Relaxed structures: Zr3N4

One point defect at a time was put into Zr3N4: N vacancy; Zr vacancy (6-fold site); Cu interstitial. The perfect cell has 28 atoms. Its lattice was held, and the atoms relaxed.

A neutral Zr vacancy (6-fold site) in Zr3N4 (I41/amd), 28-atom cell, spin-polarized, relaxed in PBE:
{"group": "P2/m", "cell": {"a": 6.478, "b": 6.478, "c": 9.161, "beta": 90.0}, "sites": [["N", "2m", 0.0162, 0, 0.2682], ["N", "2m", 0.4767, 0, 0.2436], ["N", "2n", 0.0073, 0.5, 0.2572], ["N", "2n", 0.4719, 0.5, 0.2632], ["N", "4o", 0.2504, 0.2696, 0.4913], ["N", "4o", 0.2794, 0.2525, 0.0096], ["Zr", "1d", 0.5, 0, 0], ["Zr", "1f", 0, 0.5, 0.5], ["Zr", "1h", 0.5, 0.5, 0.5], ["Zr", "2m", 0.2564, 0, 0.6192], ["Zr", "2n", 0.2666, 0.5, 0.8696], ["Zr", "4o", 0.2334, 0.2462, 0.2417]]}

A neutral Cu interstitial in Zr3N4 (I41/amd), 28-atom cell, relaxed in PBE:
29
Lattice="4.5806 0 4.5806 4.5806 0 -4.5806 0 9.1612 0" pbc="T T T"
Zr 3.928 3.716 -3.794
N 3.527 1.248 -3.488
Zr 3.453 8.049 -3.405
N 3.579 3.497 -1.346
N 1.368 5.86 -1.342
N 5.835 1.179 -1.203
Zr 3.427 5.726 -1.172
Zr 1.23 8.033 -1.161
N 3.411 7.973 -1.241
Zr 8.016 1.051 -1.143
Zr 5.781 3.42 -1.132
N 5.691 5.62 -1.1
N 1.018 1.003 -0.973
Zr 4.623 9.154 -0.018
N 5.808 3.503 1.049
N 3.534 5.594 1.028
Zr 5.696 5.787 1.128
N 1.083 8.065 1.074
Zr 1.235 1.051 1.192
N 3.418 1.201 1.205
N 1.311 3.278 1.214
Zr 3.463 3.4 1.214
N 7.963 5.77 1.179
N 5.856 7.992 1.194
Zr 2.277 6.792 2.24
Zr 6.713 2.195 2.426
N 3.402 3.289 3.332
N 3.537 8.006 3.479
Cu 4.335 5.966 4.145
